Crystal record: Zn2Sn2S3Se (R3m)

Zn2Sn2S3Se was derived from Pb2Sn2S3Se (R3m; itself made from PbS by substitution) by replacing Pb by Zn.

Structure relaxed by PBEsol in our DFT code. Also run on that structure: G0W0@r2SCAN (VASP). Relaxed separately: the machine-learned potential PET-OMAD-S.

Computing times, on virtual CPUs of a shared AMD EPYC server
Method | k-points | One run
PBEsol (our DFT code) | 7×7×7 | 50 s on 1 CPU
r2SCAN (our DFT code) | 7×7×7 | 53 s on 1 CPU
TPSSh (VASP) | 4×4×4 | not given
HSE06 (VASP) | 4×4×4 | not given
G0W0@r2SCAN (VASP) | 4×4×4 | not given
PET-OMAD-S | n/a | under 1 s on 1 CPU
One run is the wall time to compute the 8-atom cell from scratch, at fixed geometry with those k-points, plus any analysis of its bands, orbitals and charges, which differs between methods.

An atom moved by 1.0 Å as the cell relaxed, so its bonds may not be those that it was built with. A machine-learned potential finds that this structure, once disturbed, distorts and gains at least 48 meV per atom. The G0W0@r2SCAN gap is rough, as its basis and k-mesh aren't fully converged. The formation energy's elemental references include the S8 molecule. A review of the runs doubts the band gap and volume per atom from r2SCAN (our DFT code), as this method may have relaxed the cell to another structure than the given one.

The crystal is trigonal (R3m). Its primitive cell in fractional coordinates:
a, b, c = 3.832, 3.832, 14.608 Å; α, β, γ = 97.54°, 97.54°, 60°
S 0.1329 0.1329 0.3986
S 0.8959 0.8959 0.6877
S 0.6349 0.6349 0.9046
Se 0.3715 0.3715 0.1144
Sn 0.742 0.742 0.2259
Sn 0.4998 0.4998 0.4994
Zn 0.9815 0.9815 0.9445
Zn 0.2416 0.2416 0.7248

Zn has 3 S at 2.28 to 2.29 Å.

At 0 K, PBEsol finds a vibration that is very soft or unstable.

Method | Band gap (eV) | Formation energy (eV/atom) | Volume per atom (Å³)
PBEsol | 0.14 | −0.458 | 22.95
G0W0@r2SCAN | 0.68 | n/a | n/a
PET-OMAD-S | n/a | −0.458 | 21.71

r2SCAN in our DFT code disagrees on the band gap, giving 1.49 eV. MS-PBEl in the program VASP has no result, as its relaxation didn't settle in 14 steps. The hybrid HSE06 in our DFT code has no result, as it relaxes the crystal to another structure.